Relaxed structures: BaPbZrNbO6

In BaPbZrNbO6 at 5 GPa, every Ba atom was replaced by Ca, Sr or Sn. Each began in the structure of BaPbZrNbO6, and the atoms and the lattice relaxed at 5 GPa within its symmetry.

BaPbZrNbO6 (P4mm), at 5 GPa, relaxed in r2SCAN (VASP):
{"group": "P4mm", "cell": {"a": 4.094, "c": 8.199}, "sites": [["Ba", "1a", 0, 0, 0.5313], ["Nb", "1b", 0.5, 0.5, 0.7774], ["O", "1b", 0.5, 0.5, 0.0202], ["O", "1b", 0.5, 0.5, 0.5299], ["O", "2c", 0, 0.5, 0.2713], ["O", "2c", 0, 0.5, 0.7771], ["Pb", "1a", 0, 0, 0.0313], ["Zr", "1b", 0.5, 0.5, 0.2731]]}

BaPbZrNbO6 (P4mm), at 5 GPa, relaxed in PBEsol (VASP):
{"group": "P4mm", "cell": {"a": 4.071, "c": 8.155}, "sites": [["Ba", "1a", 0, 0, 0.5316], ["Nb", "1b", 0.5, 0.5, 0.7768], ["O", "1b", 0.5, 0.5, 0.0198], ["O", "1b", 0.5, 0.5, 0.5299], ["O", "2c", 0, 0.5, 0.2719], ["O", "2c", 0, 0.5, 0.7759], ["Pb", "1a", 0, 0, 0.0329], ["Zr", "1b", 0.5, 0.5, 0.2734]]}

CaPbZrNbO6 (P4mm), at 5 GPa, relaxed in r2SCAN (VASP):
{"group": "P4mm", "cell": {"a": 4.035, "c": 8.23}, "sites": [["Ca", "1a", 0, 0, 0.4865], ["Nb", "1b", 0.5, 0.5, 0.7639], ["O", "1b", 0.5, 0.5, 0.0224], ["O", "1b", 0.5, 0.5, 0.5382], ["O", "2c", 0, 0.5, 0.318], ["O", "2c", 0, 0.5, 0.7836], ["Pb", "1a", 0, 0, 0.9775], ["Zr", "1b", 0.5, 0.5, 0.2683]]}

CaPbZrNbO6 (P4mm), at 5 GPa, relaxed in PBEsol (VASP):
{"group": "P4mm", "cell": {"a": 4.008, "c": 8.205}, "sites": [["Ca", "1a", 0, 0, 0.4861], ["Nb", "1b", 0.5, 0.5, 0.7638], ["O", "1b", 0.5, 0.5, 0.0216], ["O", "1b", 0.5, 0.5, 0.5374], ["O", "2c", 0, 0.5, 0.3196], ["O", "2c", 0, 0.5, 0.7819], ["Pb", "1a", 0, 0, 0.98], ["Zr", "1b", 0.5, 0.5, 0.2681]]}

SrPbZrNbO6 (P4mm), at 5 GPa, relaxed in r2SCAN (VASP):
{"group": "P4mm", "cell": {"a": 4.059, "c": 8.172}, "sites": [["Nb", "1b", 0.5, 0.5, 0.7713], ["O", "1b", 0.5, 0.5, 0.0204], ["O", "1b", 0.5, 0.5, 0.5323], ["O", "2c", 0, 0.5, 0.2928], ["O", "2c", 0, 0.5, 0.7733], ["Pb", "1a", 0, 0, 0.0121], ["Sr", "1a", 0, 0, 0.5176], ["Zr", "1b", 0.5, 0.5, 0.274]]}

SrPbZrNbO6 (P4mm), at 5 GPa, relaxed in PBEsol (VASP):
{"group": "P4mm", "cell": {"a": 4.034, "c": 8.152}, "sites": [["Nb", "1b", 0.5, 0.5, 0.7701], ["O", "1b", 0.5, 0.5, 0.0196], ["O", "1b", 0.5, 0.5, 0.5324], ["O", "2c", 0, 0.5, 0.2974], ["O", "2c", 0, 0.5, 0.7723], ["Pb", "1a", 0, 0, 0.0107], ["Sr", "1a", 0, 0, 0.5151], ["Zr", "1b", 0.5, 0.5, 0.2728]]}

SnPbZrNbO6 (P4mm), at 5 GPa, relaxed in r2SCAN (VASP):
{"group": "P4mm", "cell": {"a": 4.056, "c": 8.311}, "sites": [["Nb", "1b", 0.5, 0.5, 0.7872], ["O", "1b", 0.5, 0.5, 0.0093], ["O", "1b", 0.5, 0.5, 0.531], ["O", "2c", 0, 0.5, 0.24], ["O", "2c", 0, 0.5, 0.7513], ["Pb", "1a", 0, 0, 0.0643], ["Sn", "1a", 0, 0, 0.5907], ["Zr", "1b", 0.5, 0.5, 0.2948]]}

SnPbZrNbO6 (P4mm), at 5 GPa, relaxed in PBEsol (VASP):
{"group": "P4mm", "cell": {"a": 4.034, "c": 8.253}, "sites": [["Nb", "1b", 0.5, 0.5, 0.7872], ["O", "1b", 0.5, 0.5, 0.0114], ["O", "1b", 0.5, 0.5, 0.5324], ["O", "2c", 0, 0.5, 0.2398], ["O", "2c", 0, 0.5, 0.7541], ["Pb", "1a", 0, 0, 0.0606], ["Sn", "1a", 0, 0, 0.5872], ["Zr", "1b", 0.5, 0.5, 0.2935]]}
